Crystal record: RbAsTe2 (P4/mbm)

RbAsTe2 was modelled from KAsTe2 (P4/mbm; itself made from KAuSe2 by substitution) by replacing K by Rb.

How was it computed?
Structure relaxed by r2SCAN in the program VASP. Relaxed separately: PBEsol (VASP) and the machine-learned potential PET-MAD-S 1.6.

Computing times, on virtual CPUs of a shared AMD EPYC server
Method | k-points | One run
r2SCAN (VASP) | 5×5×10 | 3.5 min on 2 CPUs
PBEsol (VASP) | 5×5×10 | 3.2 min on 1 CPU
PET-MAD-S 1.6 | n/a | under 1 s on 1 CPU
One run is the wall time to compute the 8-atom cell from scratch, at fixed geometry with those k-points, plus any analysis of its bands, orbitals and charges, which differs between methods.

A machine-learned potential finds that this structure, once disturbed, distorts and gains at least 195 meV per atom. The density of states is a broadened average over interpolated bands, and can be 20% or more from the value at the Fermi level itself.

What does the calculation predict?
Formation energy (eV/atom): r2SCAN gives −0.313, PBEsol gives −0.216, PET-MAD-S 1.6 gives −0.338
Volume per atom (Å³): r2SCAN gives 35.94, PBEsol gives 33.92, PET-MAD-S 1.6 gives 36.75
Bulk modulus (GPa): PET-MAD-S 1.6 gives 17
Density of states at E_F (states/eV per atom): r2SCAN gives 0.64, PBEsol gives 0.70

It has no band gap in r2SCAN, and the states at the Fermi level are mainly Te p and As p.

What is known of its stability?
At 0 K, PET-MAD-S 1.6 finds it unstable, with imaginary vibration at the zone centre (down to 122i cm⁻¹).

Where are the atoms?
{"space_group": "P4/mbm (No. 127)", "abc_angstrom": [8.629, 8.629, 3.862], "angles": [90, 90, 90], "sites": [["Rb", "2a", 0, 0, 0], ["As", "2d", 0, 0.5, 0], ["Te", "4h", 0.3381, 0.1619, 0.5]]}